Tetragonal CaMn2B2O6 from first principles

The starting structure is that of SrCu2B2O6 (I4/mcm), with Cu replaced by Mn, and Sr replaced by Ca.

VASP relaxed the atoms and the lattice in PBE+U, with PBE PAW potentials (B, O, Ca_pv, Mn_pv), a 520 eV cutoff, Gaussian smearing of 0.05 eV, U = 3.9 eV on Mn d and 4×4×4 k-points along the computed cell's own vectors. r2SCAN was run once at that geometry, with no U, from the same starting spins. The spins are collinear and spin–orbit coupling is left out, so no moment has an orbital part. An atom's moment is the part within a sphere round it, so the atoms' moments needn't add up to the cell's. In a test, such moments on V to Ni lay typically 0.2 to 0.4 μB from measured ordered moments. In a test, a search of spin orders like the one below ended with antiparallel spins for three in four known antiferromagnets, and with parallel ones for seven in eight ferromagnets.

Computing times, on virtual CPUs of a shared server
Method | k-points | Work | Runs | Total CPU time
PBE+U (VASP) | 4×4×4 | 1 cell of 22 atoms, relaxed | 6 | 2.2 h
r2SCAN (VASP) | 4×4×4 | 1 cell of 22 atoms, fixed geometry | 1 | 47 min
A total includes any relaxation, mostly from another method's geometry, and further runs for band edges, spin states, other properties or references, whose cells and meshes can differ.

A machine-learned potential finds that the relaxed structure, once disturbed, distorts and gains about 98 meV per atom or more. The PBE+U formation energy is against the pure elements, each relaxed by the same method but with no U on Mn. It includes the fitted corrections of Wang et al. (2021) that the Materials Project uses: −0.687 eV for each O and −1.668 eV for each Mn. In a test on known compounds, such values lay typically 0.05 eV per atom from measured enthalpies, and over 0.18 in one case of ten. It doesn't show whether the crystal is stable against other compounds.

The crystal is tetragonal (I4/mcm). Its 22-atom cell in extended XYZ format, in Å:
22
Lattice="-4.7107 4.7107 3.1274 4.7107 -4.7107 3.1274 4.7107 4.7107 -3.1274" pbc="T T T"
B 1.904 2.807 0
B 6.615 1.904 0
B -1.904 2.807 3.127
B 2.807 1.904 3.127
O 3.169 3.258 3.127
O 1.542 -1.453 3.127
O 5.643 0.932 0
O 3.258 -3.169 3.127
O 3.779 0.932 3.127
O 3.258 3.169 0
O 3.169 6.164 0
O 1.453 7.88 0
O 1.542 1.453 0
O 1.453 1.542 3.127
O 0.932 3.779 0
O -0.932 3.779 3.127
Ca 0 0 1.564
Ca 0 0 4.691
Mn 3.606 1.105 0
Mn 1.105 3.606 3.127
Mn 3.606 -1.105 3.127
Mn 1.105 5.816 0

Spin moments in μB, in the same order of atoms:
PBE+U: −0.01 0.01 0.01 −0.01 0.02 −0.02 0.02 −0.02 −0.02 0.02 −0.02 −0.02 0.02 0.02 −0.02 0.02 0.00 0.00 4.59 4.59 −4.59 −4.59
r2SCAN: −0.01 0.01 0.01 −0.01 0.04 −0.04 0.04 −0.04 −0.04 0.04 −0.04 −0.04 0.04 0.04 −0.04 0.04 0.00 0.00 4.50 4.50 −4.50 −4.50

Property | Method and value
Net spin moment of the 22-atom cell | PBE+U gives 0.00 μB, r2SCAN gives 0.00 μB
Formation energy | PBE+U gives −2.573 eV/atom
Volume | PBE+U gives 12.62 Å³ per atom

In PBE+U the state given has antiparallel spins that cancel, and a gap at the computed k-points. Its spins started with sizes of 5 μB on Mn. The crystal was first relaxed from a start with parallel spins, and two other patterns of signs were then tried at that geometry. The lower lay 10 meV per atom of Mn below the first state, so it was relaxed in its turn and is the one given. The first had parallel spins, with a net moment of 20.00 μB for this cell. An order that wasn't tried may lie lower. The relaxation kept the symmetry of the atoms and their starting spins. Any distortions of under 0.02 Å were then averaged out.